Relaxed structures: Pb2SeTe

In Pb2SeTe, every Pb atom was replaced by Ge or Sn. Each began in the structure of Pb2SeTe, and the atoms and the lattice relaxed within its symmetry.

Pb2SeTe (Cm), unstable to distortion according to a learned potential, relaxed in r2SCAN+rVV10 (VASP):
{"group": "Cm", "cell": {"a": 12.317, "b": 4.39, "c": 4.684, "beta": 90.45}, "sites": [["Pb", "2a", 0.0048, 0, 0.0017], ["Pb", "2a", 0.2644, 0, 0.5444], ["Se", "2a", 0.2771, 0.5, 0.973], ["Te", "2a", 0.0098, 0.5, 0.4799]]}

Pb2SeTe (Cm), unstable to distortion according to a learned potential, relaxed in rev-vdW-DF2 (VASP):
{"group": "Cm", "cell": {"a": 12.299, "b": 4.393, "c": 4.678, "beta": 90.26}, "sites": [["Pb", "2a", 0.0035, 0, 0.9989], ["Pb", "2a", 0.2651, 0, 0.5352], ["Se", "2a", 0.2732, 0.5, 0.9804], ["Te", "2a", 0.0143, 0.5, 0.4846]]}

Pb2SeTe (Cm), unstable to distortion according to a learned potential, relaxed in LDA (GPAW):
{"group": "Cm", "cell": {"a": 11.919, "b": 4.307, "c": 4.545, "beta": 90.17}, "sites": [["Pb", "2a", 0.006, 0, 0.9984], ["Pb", "2a", 0.2624, 0, 0.5314], ["Se", "2a", 0.2731, 0.5, 0.9838], ["Te", "2a", 0.0146, 0.5, 0.4854]]}

Ge2SeTe (Cm), relaxed in r2SCAN+rVV10 (VASP):
{"group": "Cm", "cell": {"a": 11.42, "b": 3.998, "c": 4.568, "beta": 91.88}, "sites": [["Ge", "2a", 0.0024, 0, 0.9784], ["Ge", "2a", 0.2662, 0, 0.4099], ["Se", "2a", 0.2849, 0.5, 0.0471], ["Te", "2a", 0.0026, 0.5, 0.5656]]}

Ge2SeTe (Cm), relaxed in rev-vdW-DF2 (VASP):
{"group": "Cm", "cell": {"a": 11.447, "b": 4.06, "c": 4.465, "beta": 91.52}, "sites": [["Ge", "2a", 0.0018, 0, 0.9867], ["Ge", "2a", 0.2665, 0, 0.4194], ["Se", "2a", 0.2814, 0.5, 0.0383], ["Te", "2a", 0.0063, 0.5, 0.5566]]}

Ge2SeTe (Cm), relaxed in LDA (GPAW):
{"group": "Cm", "cell": {"a": 10.998, "b": 4.0, "c": 4.275, "beta": 92.32}, "sites": [["Ge", "2a", 0.0083, 0, 0.9989], ["Ge", "2a", 0.2588, 0, 0.415], ["Se", "2a", 0.2821, 0.5, 0.0292], ["Te", "2a", 0.0069, 0.5, 0.5579]]}

Sn2SeTe (Cm), relaxed in r2SCAN+rVV10 (VASP):
{"group": "Cm", "cell": {"a": 11.97, "b": 4.323, "c": 4.635, "beta": 91.73}, "sites": [["Se", "2a", 0.2863, 0.5, 0.0354], ["Sn", "2a", 0.0111, 0, 0.9948], ["Sn", "2a", 0.2571, 0, 0.4176], ["Te", "2a", 0.0016, 0.5, 0.5532]]}

Sn2SeTe (Cm), relaxed in rev-vdW-DF2 (VASP):
{"group": "Cm", "cell": {"a": 11.984, "b": 4.355, "c": 4.588, "beta": 91.34}, "sites": [["Se", "2a", 0.2818, 0.5, 0.0264], ["Sn", "2a", 0.0093, 0, 0.0007], ["Sn", "2a", 0.259, 0, 0.4302], ["Te", "2a", 0.006, 0.5, 0.5437]]}

Sn2SeTe (Cm), relaxed in LDA (GPAW):
{"group": "Cm", "cell": {"a": 11.61, "b": 4.276, "c": 4.425, "beta": 91.47}, "sites": [["Se", "2a", 0.2814, 0.5, 0.0224], ["Sn", "2a", 0.012, 0, 0.0047], ["Sn", "2a", 0.2554, 0, 0.4322], ["Te", "2a", 0.0072, 0.5, "13/24"]]}

Sn2SeTe (Cm), held on the lattice of Pb2SeTe, relaxed in r2SCAN+rVV10 (VASP):
{"group": "Cm", "cell": {"a": 12.316, "b": 4.392, "c": 4.683, "beta": 90.47}, "sites": [["Se", "2a", 0.2879, 0.5, 0.9518], ["Sn", "2a", 0.0073, 0, 0.0189], ["Sn", "2a", 0.2625, 0, 0.5736], ["Te", "2a", 0.4984, 0, 0.4547]]}

Sn2SeTe (Cm), held on the lattice of Pb2SeTe, relaxed in rev-vdW-DF2 (VASP):
{"group": "Cm", "cell": {"a": 12.299, "b": 4.393, "c": 4.678, "beta": 90.26}, "sites": [["Se", "2a", 0.2836, 0.5, 0.9609], ["Sn", "2a", 0.0061, 0, 0.0111], ["Sn", "2a", 0.2631, 0, 0.5671], ["Te", "2a", 0.0032, 0.5, 0.4599]]}

Sn2SeTe (Cm), held on the lattice of Pb2SeTe, relaxed in LDA (GPAW):
{"group": "Cm", "cell": {"a": 11.919, "b": 4.306, "c": 4.546, "beta": 90.16}, "sites": [["Se", "2a", 0.2839, 0.5, 0.9635], ["Sn", "2a", 0.0096, 0, 0.0072], ["Sn", "2a", 0.2589, 0, 0.5684], ["Te", "2a", 0.0037, 0.5, 0.4599]]}
